Relaxed structures: Sb4SSe2Te3

In a sheet of Sb4SSe2Te3, one Se atom in 4 (6-fold site) was replaced by As, Br or Bi. All runs used one cell of 20 atoms, in which the atoms and the in-plane lattice relaxed.

A sheet of Sb4SSe2Te3, relaxed in r2SCAN:
20
Lattice="-4.1466 7.2155 0 -4.1466 -7.2155 0 0 0 20.0044" pbc="T T F"
Te -6.22 -1.204 6.481
Te -2.073 -1.204 6.481
Te -4.147 -4.807 6.58
Te -4.147 2.408 6.58
Sb -4.147 -2.404 8.198
Sb -4.147 4.812 8.198
Sb -6.22 1.194 8.37
Sb -2.073 1.194 8.37
Se -6.22 3.553 10.04
Se -2.073 3.553 10.04
S -4.147 -7.103 10.079
S -4.147 0.112 10.079
Sb -4.147 -4.926 11.762
Sb -4.147 2.289 11.762
Sb -6.22 -1.144 11.89
Sb -2.073 -1.144 11.89
Se -6.22 1.157 13.322
Se -2.073 1.157 13.322
Te -4.147 -2.355 13.564
Te -4.147 4.86 13.564

As substituting for Se (6-fold site) in a sheet of Sb4SSe2Te3, 1 in 4, spin-polarized, relaxed in r2SCAN:
20
Lattice="-4.1295 7.1597 0 -4.1295 -7.1597 0 0 0 20.0044" pbc="T T F"
Te -6.194 -1.202 6.531
Te -2.065 -1.207 6.508
Te -4.118 -4.77 6.59
Te -4.141 2.39 6.59
Sb -4.102 -2.383 8.293
Sb -2.065 1.169 8.323
Sb -4.157 4.777 8.293
Sb -6.194 1.238 8.392
As -6.194 3.549 10.037
S -4.131 -7.125 10.063
S -4.128 0.034 10.063
Se -2.065 3.555 10.057
Sb -4.084 -4.817 11.755
Sb -6.194 -1.124 11.836
Sb -2.065 -1.142 11.807
Sb -4.175 2.343 11.755
Se -2.065 1.126 13.293
Se -6.194 1.172 13.323
Te -4.12 -2.372 13.532
Te -4.139 4.788 13.532

As substituting for Se (6-fold site) in a sheet of Sb4SSe2Te3, 1 in 4, spin-polarized, relaxed in PBE:
20
Lattice="-4.1497 7.1908 0 -4.1497 -7.1908 0 0 0 20.0044" pbc="T T F"
Te -6.225 -1.195 6.516
Te -2.075 -1.21 6.488
Te -4.141 -4.794 6.564
Te -4.158 2.397 6.564
Sb -4.115 -2.394 8.301
Sb -2.075 1.17 8.31
Sb -4.184 4.797 8.301
Sb -6.225 1.229 8.364
As -6.225 3.585 10.039
S -4.152 -7.173 10.059
S -4.147 0.018 10.059
Se -2.075 3.583 10.059
Sb -4.109 -4.837 11.789
Sb -2.075 -1.163 11.783
Sb -6.225 -1.132 11.823
Sb -4.19 2.354 11.789
Se -2.075 1.152 13.311
Se -6.225 1.179 13.356
Te -4.139 -2.379 13.55
Te -4.16 4.812 13.55

Br substituting for Se (6-fold site) in a sheet of Sb4SSe2Te3, 1 in 4, spin-polarized, relaxed in r2SCAN:
20
Lattice="-4.3058 7.2086 0 -4.3058 -7.2086 0 0 0 20.0044" pbc="T T F"
Te -2.153 -1.255 6.506
Te -6.459 -1.237 6.511
Te -4.38 -4.878 6.553
Te -4.232 2.331 6.553
Sb -2.153 1.153 8.147
Sb -4.399 -2.42 8.209
Sb -4.213 4.789 8.209
Sb -6.459 1.037 8.343
Se -6.459 -3.536 10.006
S -8.342 -0.051 9.979
S -4.576 -0.051 9.979
Br -2.153 -3.568 10.107
Sb -6.459 -1.098 11.535
Sb -4.286 -4.822 12.036
Sb -2.153 -1.063 12.034
Sb -4.326 2.386 12.036
Se -6.459 1.274 13.304
Se -2.153 1.274 13.418
Te -4.244 -2.342 13.554
Te -4.368 4.867 13.554

Br substituting for Se (6-fold site) in a sheet of Sb4SSe2Te3, 1 in 4, spin-polarized, relaxed in PBE:
20
Lattice="-4.2609 7.2765 0 -4.2609 -7.2765 0 0 0 20.0044" pbc="T T F"
Te -6.391 -1.223 6.486
Te -2.13 -1.212 6.528
Te -4.3 -4.899 6.581
Te -4.222 2.377 6.581
Sb -4.324 -2.385 8.225
Sb -4.198 4.892 8.225
Sb -6.391 1.106 8.269
Sb -2.13 1.182 8.314
S -8.44 -0.021 10.016
S -4.342 -0.021 10.016
Se -6.391 -3.62 10.053
Br -2.13 -3.629 10.088
Sb -6.391 -1.124 11.677
Sb -4.29 -4.929 11.948
Sb -2.13 -1.08 11.898
Sb -4.232 2.348 11.948
Se -6.391 1.223 13.312
Se -2.13 1.228 13.389
Te -4.253 -2.384 13.51
Te -4.269 4.892 13.51

Bi substituting for Se (6-fold site) in a sheet of Sb4SSe2Te3, 1 in 4, spin-polarized, relaxed in r2SCAN:
20
Lattice="-4.1649 7.3188 0 -4.1649 -7.3188 0 0 0 20.0044" pbc="T T F"
Te -6.247 -1.382 6.066
Te -2.082 -1.24 6.31
Te -4.156 -5.007 6.553
Te -4.174 2.311 6.553
Sb -4.194 -2.475 7.819
Sb -4.136 4.844 7.819
Sb -6.247 1.27 8.344
Sb -2.082 1.192 8.609
Bi -2.082 -3.564 10.009
Se -2.082 3.5 10.056
S -4.278 -7.112 10.232
S -4.051 0.207 10.232
Sb -4.178 -4.998 11.785
Sb -4.151 2.321 11.785
Sb -6.247 -1.144 12.039
Sb -2.082 -1.025 12.143
Se -6.247 1.164 13.346
Se -2.082 1.207 13.528
Te -4.202 -2.354 13.674
Te -4.128 4.965 13.674

Bi substituting for Se (6-fold site) in a sheet of Sb4SSe2Te3, 1 in 4, spin-polarized, relaxed in PBE:
20
Lattice="-4.1875 7.2726 0 -4.1875 -7.2726 0 0 0 20.0044" pbc="T T F"
Te -6.281 -1.222 6.244
Te -2.094 -1.196 6.435
Te -4.196 -4.929 6.543
Te -4.179 2.343 6.543
Sb -4.215 -2.445 8.053
Sb -4.16 4.827 8.053
Sb -6.281 1.169 8.296
Sb -2.094 1.166 8.464
Bi -2.094 -3.568 10.021
S -4.239 -7.176 10.125
S -4.136 0.097 10.125
Se -2.094 3.572 10.058
Sb -4.21 -4.946 11.851
Sb -6.281 -1.136 11.876
Sb -4.165 2.326 11.851
Sb -2.094 -1.073 11.978
Se -6.281 1.159 13.368
Se -2.094 1.23 13.494
Te -4.217 -2.371 13.598
Te -4.158 4.901 13.598
